Orthorhombic InBAsP from first principles

InBAsP was built from InGaAsSb (Pmn21; itself made from GaSb by substitution) by replacing Sb by P, then replacing Ga by B.

Method
PBEsol: plane-wave DFT (VASP), gave the structure
HSE06@PBE: hybrid DFT (GPAW), at the PBEsol geometry
PET-OMat-S: machine-learned potential, relaxed for itself
r2SCAN+D3(BJ): meta-GGA DFT (GPAW), at the PBEsol geometry

Computing times, on virtual CPUs of a shared server
Method | k-points | One run
PBEsol (VASP) | 6×3×5 | not given
r2SCAN+D3(BJ) (GPAW) | 6×3×5 | 2.6 min on 2 CPUs
HSE06@PBE (GPAW) | 4×2×3 | 1.8 min on 2 CPUs
PET-OMat-S | n/a | under 1 s on 1 CPU
One run is the wall time to compute the 8-atom cell from scratch, at fixed geometry with those k-points, plus any analysis of its bands, orbitals and charges, which differs between methods.

The formation energy's elemental references include orthorhombic P.

Structure
Orthorhombic, Pmn21 (No. 31), with a = 3.692 Å, b = 7.599 Å, c = 5.322 Å
B 2a (0, 0.395, 0.018)
As 2a (0, 0.590, 0.299)
In 2a (0, 0.862, 0.996)
P 2a (0, 0.166, 0.186)

In has 1 As at 2.62 and 3 P at 2.49 to 2.52 Å; B has 3 As at 2.11 to 2.19 and 1 P at 1.95 Å.

Properties
Band gap (eV): PBEsol gives 0.10, HSE06@PBE gives 0.82, r2SCAN+D3(BJ) gives 0.43
Formation energy (eV/atom): PBEsol gives 0.013, PET-OMat-S gives 0.007
Volume per atom (Å³): PBEsol gives 18.67, PET-OMat-S gives 19.30
Bulk modulus (GPa): PBEsol gives 90, PET-OMat-S gives 82
Harmonic-mean electron mass (m_e): r2SCAN+D3(BJ) gives 0.348
Harmonic-mean hole mass (m_e): r2SCAN+D3(BJ) gives 0.22
Shear modulus (GPa): PBEsol gives 55, PET-OMat-S gives 51

The PBEsol gap is so narrow that the bands may be crossed or inverted.

Stability
At 0 K, PBEsol finds no imaginary vibration at the zone centre.